Pd8As3P (Cm)

This crystal was modelled from Pd2As (Cmc21) by replacing 25% of the As by P in an ordered pattern.

Structure relaxed by PBEsol in the program VASP. Relaxed separately: the machine-learned potential PET-MAD-S 1.6.

Computing times, on virtual CPUs of a shared Intel Xeon server
Method | k-points | One run
PBEsol (VASP) | 9×5×9 | 4.6 min on 2 CPUs
revTPSS (VASP) | 9×5×9 | 5.7 min on 4 CPUs
PET-MAD-S 1.6 | n/a | under 1 s on 1 CPU
One run is the wall time to compute the 12-atom cell from scratch, at fixed geometry with those k-points, plus any analysis of its bands, orbitals and charges, which differs between methods.

The formation energy's elemental references include orthorhombic P. The density of states is a broadened average over interpolated bands, and can be 20% or more from the value at the Fermi level itself. The k-mesh alone can make changes of about 3% in the density of states, so its trend here is hardly resolved.

data_Pd8As3P
_symmetry_space_group_name_H-M 'Cm'
_symmetry_Int_Tables_number 8
_cell_length_a 16.88
_cell_length_b 3.233
_cell_length_c 6.566
_cell_angle_alpha 90
_cell_angle_beta 91.38
_cell_angle_gamma 90
loop_
_atom_site_label
_atom_site_fract_x
_atom_site_fract_y
_atom_site_fract_z
P1 0.8014 0 0.758
As1 0.2061 0 0.2725
As2 0.4413 0 0.2998
As3 0.5576 0 0.8085
Pd1 0.3231 0 0.0172
Pd2 0.6805 0 0.5544
Pd3 0.5843 0 0.1839
Pd4 0.4113 0 0.669
Pd5 0.827 0 0.3845
Pd6 0.1675 0 0.8991
Pd7 0.04 0 0.5174
Pd8 0.9599 0 0.0071

Method | Formation energy (eV/atom) | Volume per atom (Å³) | Bulk modulus (GPa) | Density of states within 0.4 eV of E_F (states/eV per atom)
PBEsol | −0.408 | 14.93 | n/a | 0.35
PET-MAD-S 1.6 | −0.381 | 15.45 | 124 | n/a

It has no band gap in PBEsol, and the states at the Fermi level are mainly Pd d.

At 0 K, PET-MAD-S 1.6 finds no imaginary vibration in a supercell of 24 atoms. Its PBEsol energy of mixing from Pd2As and Pd2P in the Cmc21 structure is +13 meV/atom.